Crystal record: LaLuRh5B4 (Fmm2)

This crystal was built from La2Rh5B4 (Fmmm) by replacing 50% of the La by Lu in an ordered pattern.

The geometry is from r2SCAN (our DFT code, 500 eV cutoff) under symmetry constraints. Single-point runs followed with the hybrid HSE06 (our DFT code) and the hybrid HISS+SOC (our DFT code). Values from PBEsol (our DFT code) follow a separate relaxation.

Computing times, on virtual CPUs of a shared AMD EPYC server
Method | k-points | One run
r2SCAN (our DFT code) | 7×7×7 | 2.5 min on 1 CPU
r2SCAN (VASP) | 7×7×7 | not given
PBEsol (our DFT code) | 7×7×7 | 87 s on 1 CPU
MS-PBEl (VASP) | 7×7×7 | not given
LAK (VASP) | 7×7×7 | not given
HSE06 (our DFT code) | 7×7×7 | 85 s on 8 CPUs
HISS+SOC (our DFT code) | 7×7×7 | 7.8 min on 16 CPUs
One run is the wall time to compute the 11-atom cell from scratch, at fixed geometry with those k-points, plus any analysis of its bands, orbitals and charges, which differs between methods.

HSE06 tends to make a metal's bands too wide and its moments too large, so a GGA is often nearer to measurement. HISS+SOC tends to make a metal's bands too wide and its moments too large, so a GGA is often nearer to measurement. HISS is a doubly range-separated hybrid on PBE, with exact exchange only at middle range. The density of states is a broadened average over interpolated bands, and can be 20% or more from the value at the Fermi level itself.

The crystal is orthorhombic (Fmm2). Its primitive cell in extended XYZ format, in Å:
11
Lattice="0 4.9044 5.6512 2.7303 0 5.6512 2.7303 4.9044 0" pbc="T T T"
B 2.73 1.554 7.157
B 2.73 8.258 4.18
B 2.73 8.254 7.157
B 2.73 1.551 4.18
Rh 2.73 4.904 11.258
Rh 4.095 7.357 11.298
Rh 1.365 2.452 5.647
Rh 1.365 2.452 2.854
Rh 4.095 7.357 8.505
Lu 2.73 4.904 3.995
La 2.73 4.904 7.235

Property | Method and value
Formation energy (eV/atom) | r2SCAN gives −0.747, PBEsol gives −0.702
Volume per atom (Å³) | r2SCAN gives 13.76, PBEsol gives 13.49
Bulk modulus (GPa) | PBEsol gives 198
Density of states within 0.4 eV of E_F (states/eV per atom) | r2SCAN gives 0.31, HSE06 gives 0.24, PBEsol gives 0.33, HISS+SOC gives 0.22
Shear modulus (GPa) | PBEsol gives 89
Debye temperature from elasticity (K) | PBEsol gives 422

It has no band gap in r2SCAN. It has none in HSE06 or HISS+SOC either.

At 0 K, PBEsol finds no imaginary vibration at the zone centre. Its r2SCAN energy of mixing from La2Rh5B4 and Lu2Rh5B4 in the Fmmm structure is +18 meV/atom.